Mg2HfS3O (Cm)

This crystal was modelled from Mg2ZrO4 (C2/m) by replacing 75% of the O by S in an ordered pattern, then replacing Zr by Hf.

We optimised the atoms and lattice with plane-wave r2SCAN in our DFT code, keeping the symmetry. For comparison we relaxed it with the hybrid HSE06 (our DFT code) and PBEsol (our DFT code).

Computing times, on virtual CPUs of a shared AMD EPYC server
Method | k-points | One run
r2SCAN (our DFT code) | 8×8×5 | 1.9 min on 1 CPU
PBEsol (our DFT code) | 8×8×5 | 72 s on 1 CPU
r2SCAN+D3(BJ) (our DFT code) | 8×8×5 | 48 s on 1 CPU
TM (VASP) | 8×8×5 | not given
HSE06 (our DFT code) | 4×4×3 | 79 s on 1 CPU
HSE12s (our DFT code) | 4×4×3 | 77 s on 1 CPU
One run is the wall time to compute the 7-atom cell from scratch, at fixed geometry with those k-points, plus any analysis of its bands, orbitals and charges, which differs between methods. Semilocal runs correct the energies, forces and stresses of HSE06 (our DFT code) and HSE12s (our DFT code) for a coarse k-mesh, and a single run's time leaves them out.

The formation energy's elemental references include the S8 molecule. The HSE06 k-mesh is coarse, which can put its gap about 0.05 eV off.

Property | Method and value
Band gap (eV) | r2SCAN gives 2.75, HSE06 gives 3.41, PBEsol gives 2.26
Formation energy (eV/atom) | r2SCAN gives −1.977, HSE06 gives −1.881, PBEsol gives −1.753
Volume per atom (Å³) | r2SCAN gives 21.06, HSE06 gives 21.18, PBEsol gives 20.61
Mean static permittivity | r2SCAN gives 11.8, PBEsol gives 12.5
Bulk modulus (GPa) | HSE06 gives 39, PBEsol gives 28

In r2SCAN the valence edge is mainly S p; the conduction edge is mainly Hf d. Local-orbital PBEsol in the program CP2K has no result, as it failed a test of convergence.

At 0 K, r2SCAN finds no imaginary vibration at the zone centre.

data_Mg2HfS3O
_symmetry_space_group_name_H-M 'Cm'
_symmetry_Int_Tables_number 8
_cell_length_a 14.313
_cell_length_b 3.608
_cell_length_c 5.774
_cell_angle_alpha 90
_cell_angle_beta 98.54
_cell_angle_gamma 90
loop_
_atom_site_label
_atom_site_fract_x
_atom_site_fract_y
_atom_site_fract_z
S1 0.1683 0 0.299
S2 0.8572 0 0.7363
S3 0.4568 0 0.224
O1 0.5613 0 0.8151
Mg1 0.3343 0 0.4657
Mg2 0.6043 0 0.503
Hf1 0.0179 0 0.9569